Relaxed structures: TiHfCN

Biaxial strain was applied to TiHfCN in the (001) plane. Positive strain is tensile. Indices refer to the conventional cell of the ordered crystal (P4/mmm). The atoms and the rest of the lattice relaxed, so that the only stress is the imposed one.

TiHfCN (P4/mmm), +0.5% biaxial strain in the (001) plane, relaxed in PBE (Quantum ESPRESSO):
{"group": "P4/mmm", "cell": {"a": 3.153, "c": 4.494}, "sites": [["C", "1b", 0, 0, 0.5], ["Hf", "1a", 0, 0, 0], ["N", "1c", 0.5, 0.5, 0], ["Ti", "1d", 0.5, 0.5, 0.5]]}

TiHfCN (P4/mmm), +1% biaxial strain in the (001) plane, relaxed in PBE (Quantum ESPRESSO):
{"group": "P4/mmm", "cell": {"a": 3.169, "c": 4.484}, "sites": [["C", "1b", 0, 0, 0.5], ["Hf", "1a", 0, 0, 0], ["N", "1c", 0.5, 0.5, 0], ["Ti", "1d", 0.5, 0.5, 0.5]]}

TiHfCN (P4/mmm), +1.5% biaxial strain in the (001) plane, other dimensions held, relaxed in PBE (Quantum ESPRESSO):
{"group": "P4/mmm", "cell": {"a": 3.185, "c": 4.504}, "sites": [["C", "1b", 0, 0, 0.5], ["Hf", "1a", 0, 0, 0], ["N", "1c", 0.5, 0.5, 0], ["Ti", "1d", 0.5, 0.5, 0.5]]}
